Relaxed structures: Sc8Te3Se9

Biaxial strain was applied to Sc8Te3Se9 in the (010) plane. Positive strain is tensile. Indices refer to the conventional cell of the ordered crystal (C2). The atoms and the rest of the lattice relaxed, so that the only stress is the imposed one.

Sc8Te3Se9 (C2), +1.5% biaxial strain in the (010) plane, relaxed in HSE06 (VASP):
{"group": "C2", "cell": {"a": 11.276, "b": 7.792, "c": 13.13, "beta": 114.86}, "sites": [["Sc", "4c", 0.0793, 0.7647, 0.6627], ["Sc", "4c", 0.0863, 0.4954, 0.1645], ["Sc", "4c", 0.2422, 0.5071, 0.5033], ["Sc", "4c", 0.2473, 0.2342, 0.0013], ["Se", "2a", 0, 0.2537, 0], ["Se", "2a", 0, 0.7301, 0], ["Se", "2b", 0, 0.5228, 0.5], ["Se", "4c", 0.1593, 0.7463, 0.3392], ["Se", "4c", 0.1786, 0.983, 0.8435], ["Se", "4c", 0.1832, 0.2657, 0.3425], ["Te", "2b", 0, 0.0379, 0.5], ["Te", "4c", 0.1663, 0.4814, 0.8237]]}

Sc8Te3Se9 (C2), +1.5% biaxial strain in the (010) plane, relaxed in PBEsol (GPAW):
{"group": "C2", "cell": {"a": 11.104, "b": 7.658, "c": 12.933, "beta": 114.91}, "sites": [["Sc", "4c", 0.08, 0.7642, 0.6632], ["Sc", "4c", 0.0864, 0.4964, 0.1652], ["Sc", "4c", 0.2426, 0.5066, 0.5027], ["Sc", "4c", 0.2485, 0.2348, 0.0028], ["Se", "2a", 0, 0.25, 0], ["Se", "2a", 0, 0.7358, 0], ["Se", "2b", 0, 0.5169, 0.5], ["Se", "4c", 0.1604, 0.7494, 0.3366], ["Se", "4c", 0.175, 0.9863, 0.841], ["Se", "4c", 0.1794, 0.2625, 0.3402], ["Te", "2b", 0, 0.0424, 0.5], ["Te", "4c", 0.1676, 0.4772, 0.8211]]}

Sc8Te3Se9 (C2), +1.5% biaxial strain in the (010) plane, relaxed in r2SCAN (VASP):
{"group": "C2", "cell": {"a": 11.3, "b": 7.802, "c": 13.162, "beta": 114.88}, "sites": [["Sc", "4c", 0.0797, 0.7644, 0.6633], ["Sc", "4c", 0.0866, 0.4956, 0.165], ["Sc", "4c", 0.2423, 0.5074, 0.5032], ["Sc", "4c", 0.2472, 0.2342, 0.0013], ["Se", "2a", 0, 0.2534, 0], ["Se", "2a", 0, 0.7301, 0], ["Se", "2b", 0, 0.5227, 0.5], ["Se", "4c", 0.1593, 0.7471, 0.3388], ["Se", "4c", 0.1782, 0.983, 0.8432], ["Se", "4c", 0.1828, 0.2655, 0.3423], ["Te", "2b", 0, 0.0376, 0.5], ["Te", "4c", 0.1664, 0.4808, 0.8236]]}

Sc8Te3Se9 (C2), +3% biaxial strain in the (010) plane, relaxed in HSE06 (VASP):
{"group": "C2", "cell": {"a": 11.442, "b": 7.725, "c": 13.324, "beta": 114.86}, "sites": [["Sc", "4c", 0.0786, 0.7652, 0.6615], ["Sc", "4c", 0.0857, 0.4949, 0.1629], ["Sc", "4c", 0.2418, 0.5082, 0.5028], ["Sc", "4c", 0.2467, 0.2332, 0.0013], ["Se", "2a", 0, 0.2521, 0], ["Se", "2a", 0, 0.7302, 0], ["Se", "2b", 0, 0.5234, 0.5], ["Se", "4c", 0.1574, 0.7475, 0.3402], ["Se", "4c", 0.1819, 0.9816, 0.8445], ["Se", "4c", 0.1865, 0.2663, 0.3434], ["Te", "2b", 0, 0.0392, 0.5], ["Te", "4c", 0.1633, 0.4806, 0.8244]]}

Sc8Te3Se9 (C2), +3% biaxial strain in the (010) plane, relaxed in PBEsol (GPAW):
{"group": "C2", "cell": {"a": 11.268, "b": 7.591, "c": 13.124, "beta": 114.91}, "sites": [["Sc", "4c", 0.0794, 0.7648, 0.6623], ["Sc", "4c", 0.0859, 0.4962, 0.164], ["Sc", "4c", 0.2421, 0.5077, 0.5023], ["Sc", "4c", 0.2477, 0.234, 0.0027], ["Se", "2a", 0, 0.2487, 0], ["Se", "2a", 0, 0.7358, 0], ["Se", "2b", 0, 0.5177, 0.5], ["Se", "4c", 0.1584, 0.7503, 0.3375], ["Se", "4c", 0.1783, 0.9847, 0.8419], ["Se", "4c", 0.1826, 0.2631, 0.3411], ["Te", "2b", 0, 0.0434, 0.5], ["Te", "4c", 0.1647, 0.4763, 0.8218]]}

Sc8Te3Se9 (C2), +3% biaxial strain in the (010) plane, relaxed in r2SCAN (VASP):
{"group": "C2", "cell": {"a": 11.467, "b": 7.734, "c": 13.356, "beta": 114.88}, "sites": [["Sc", "4c", 0.079, 0.765, 0.6621], ["Sc", "4c", 0.086, 0.4953, 0.1635], ["Sc", "4c", 0.2419, 0.5087, 0.5028], ["Sc", "4c", 0.2464, 0.2331, 0.0012], ["Se", "2a", 0, 0.2517, 0], ["Se", "2a", 0, 0.7303, 0], ["Se", "2b", 0, 0.5233, 0.5], ["Se", "4c", 0.1574, 0.7483, 0.3397], ["Se", "4c", 0.1815, 0.9815, 0.8442], ["Se", "4c", 0.186, 0.2662, 0.3431], ["Te", "2b", 0, 0.0389, 0.5], ["Te", "4c", 0.1635, 0.4798, 0.8242]]}

Sc8Te3Se9 (C2), +4.5% biaxial strain in the (010) plane, relaxed in HSE06 (VASP):
{"group": "C2", "cell": {"a": 11.609, "b": 7.667, "c": 13.518, "beta": 114.86}, "sites": [["Sc", "4c", 0.0778, 0.7656, 0.66], ["Sc", "4c", 0.085, 0.4943, 0.1611], ["Sc", "4c", 0.2415, 0.5094, 0.5026], ["Sc", "4c", 0.2457, 0.2321, 0.001], ["Se", "2a", 0, 0.2505, 0], ["Se", "2a", 0, 0.73, 0], ["Se", "2b", 0, 0.5241, 0.5], ["Se", "4c", 0.1555, 0.7487, 0.3415], ["Se", "4c", 0.1853, 0.9801, 0.8457], ["Se", "4c", 0.1898, 0.2672, 0.3443], ["Te", "2b", 0, 0.0404, 0.5], ["Te", "4c", 0.1604, 0.4801, 0.8253]]}

Sc8Te3Se9 (C2), +4.5% biaxial strain in the (010) plane, relaxed in PBEsol (GPAW):
{"group": "C2", "cell": {"a": 11.432, "b": 7.531, "c": 13.315, "beta": 114.91}, "sites": [["Sc", "4c", 0.0788, 0.7652, 0.6612], ["Sc", "4c", 0.0854, 0.4962, 0.1627], ["Sc", "4c", 0.2418, 0.5088, 0.5022], ["Sc", "4c", 0.2464, 0.2331, 0.0023], ["Se", "2a", 0, 0.2476, 0], ["Se", "2a", 0, 0.7358, 0], ["Se", "2b", 0, 0.5186, 0.5], ["Se", "4c", 0.1564, 0.751, 0.3386], ["Se", "4c", 0.1817, 0.9828, 0.8429], ["Se", "4c", 0.186, 0.264, 0.342], ["Te", "2b", 0, 0.0442, 0.5], ["Te", "4c", 0.1618, 0.4757, 0.8226]]}

Sc8Te3Se9 (C2), +4.5% biaxial strain in the (010) plane, relaxed in r2SCAN (VASP):
{"group": "C2", "cell": {"a": 11.634, "b": 7.675, "c": 13.551, "beta": 114.88}, "sites": [["Sc", "4c", 0.0781, 0.7654, 0.6607], ["Sc", "4c", 0.0853, 0.4947, 0.1617], ["Sc", "4c", 0.2416, 0.51, 0.5026], ["Sc", "4c", 0.2453, 0.232, 0.0011], ["Se", "2a", 0, 0.25, 0], ["Se", "2a", 0, 0.7301, 0], ["Se", "2b", 0, 0.5241, 0.5], ["Se", "4c", 0.1555, 0.7496, 0.341], ["Se", "4c", 0.1848, 0.9799, 0.8453], ["Se", "4c", 0.1893, 0.2671, 0.3441], ["Te", "2b", 0, 0.0401, 0.5], ["Te", "4c", 0.1606, 0.4792, 0.825]]}

Sc8Te3Se9 (C2), +4.5% biaxial strain in the (010) plane, other dimensions held, relaxed in HSE06 (VASP):
{"group": "C2", "cell": {"a": 11.609, "b": 7.867, "c": 13.518, "beta": 114.86}, "sites": [["Sc", "4c", 0.0778, 0.7647, 0.6604], ["Sc", "4c", 0.0855, 0.4931, 0.1614], ["Sc", "4c", 0.2418, 0.5102, 0.503], ["Sc", "4c", 0.2459, 0.2329, 0], ["Se", "2a", 0, 0.2553, 0], ["Se", "2a", 0, 0.7243, 0], ["Se", "2b", 0, 0.5277, 0.5], ["Se", "4c", 0.1563, 0.7459, 0.3429], ["Se", "4c", 0.1854, 0.978, 0.8469], ["Se", "4c", 0.1902, 0.2703, 0.3457], ["Te", "2b", 0, 0.0344, 0.5], ["Te", "4c", 0.1618, 0.4841, 0.827]]}

Sc8Te3Se9 (C2), +4.5% biaxial strain in the (010) plane, other dimensions held, relaxed in PBEsol (GPAW):
{"group": "C2", "cell": {"a": 11.432, "b": 7.736, "c": 13.315, "beta": 114.91}, "sites": [["Sc", "4c", 0.079, 0.7643, 0.6619], ["Sc", "4c", 0.0861, 0.4955, 0.1633], ["Sc", "4c", 0.2422, 0.5093, 0.5032], ["Sc", "4c", 0.2462, 0.2337, 0.001], ["Se", "2a", 0, 0.2532, 0], ["Se", "2a", 0, 0.7295, 0], ["Se", "2b", 0, 0.5225, 0.5], ["Se", "4c", 0.1573, 0.7475, 0.3401], ["Se", "4c", 0.1819, 0.9807, 0.8443], ["Se", "4c", 0.1865, 0.2672, 0.3436], ["Te", "2b", 0, 0.038, 0.5], ["Te", "4c", 0.1633, 0.4802, 0.8244]]}

Sc8Te3Se9 (C2), +4.5% biaxial strain in the (010) plane, other dimensions held, relaxed in r2SCAN (VASP):
{"group": "C2", "cell": {"a": 11.634, "b": 7.879, "c": 13.551, "beta": 114.88}, "sites": [["Sc", "4c", 0.0784, 0.7643, 0.6612], ["Sc", "4c", 0.0859, 0.4941, 0.1621], ["Sc", "4c", 0.2418, 0.5104, 0.5028], ["Sc", "4c", 0.2455, 0.233, 0.0002], ["Se", "2a", 0, 0.2553, 0], ["Se", "2a", 0, 0.7246, 0], ["Se", "2b", 0, 0.5273, 0.5], ["Se", "4c", 0.1562, 0.7464, 0.3422], ["Se", "4c", 0.1849, 0.9782, 0.8465], ["Se", "4c", 0.1896, 0.2698, 0.3454], ["Te", "2b", 0, 0.034, 0.5], ["Te", "4c", 0.1621, 0.4831, 0.8268]]}
